Crystal record: CdHgMn2S4 (I-42m)

This crystal was derived from CdHgZn2S4 (I-4; itself made from CdS by substitution) by rearranging the Zn and Hg atoms into a pattern of space group I-42m, then replacing Zn by Mn.

We optimised the atoms and lattice with plane-wave r2SCAN in VASP, keeping the symmetry. For comparison we relaxed it with PBEsol (GPAW) and the machine-learned potential MACE-MPA-0.

Computing times, on virtual CPUs of a shared Intel Xeon server
Method | k-points | One run
r2SCAN (VASP) | 9×9×9 | not given
PBEsol (GPAW) | 9×9×9 | 16 min on 8 CPUs
MACE-MPA-0 | n/a | under 1 s on 1 CPU
One run is the wall time to compute the 8-atom cell from scratch, at fixed geometry with those k-points, plus any analysis of its bands, orbitals and charges, which differs between methods.

Spin-orbit coupling is left out of the properties listed below, though the crystal holds Hg. The formation energy's elemental references include antiferromagnetic fcc Mn and the S8 molecule. The spins were started parallel, and another order may lie lower.

Tetragonal, I-42m (No. 121), with a = 5.768 Å, c = 11.473 Å
S 8i (0.248, 0.248, 0.1346)
Mn 4d (0, 1/2, 1/4)
Hg 2b (0, 0, 1/2)
Cd 2a (0, 0, 0)

Mn has 4 S at 2.43 Å; Cd has 4 S at 2.54 Å; Hg has 4 S at 2.57 Å.

At 0 K, MACE-MPA-0 finds no imaginary vibration in a supercell of 64 atoms.

Property | r2SCAN | PBEsol | MACE-MPA-0
Band gap (eV) | 0.63 | n/a | n/a
Formation energy (eV/atom) | −0.787 | −0.403 | −0.491
Spin moment per atom (μB) | 1.25 | 1.25 | n/a
Volume per atom (Å³) | 23.85 | 22.97 | 24.08
Bulk modulus (GPa) | n/a | n/a | 51

In r2SCAN the valence edge is mainly S p and Mn d; the conduction edge is mainly S s and Hg s.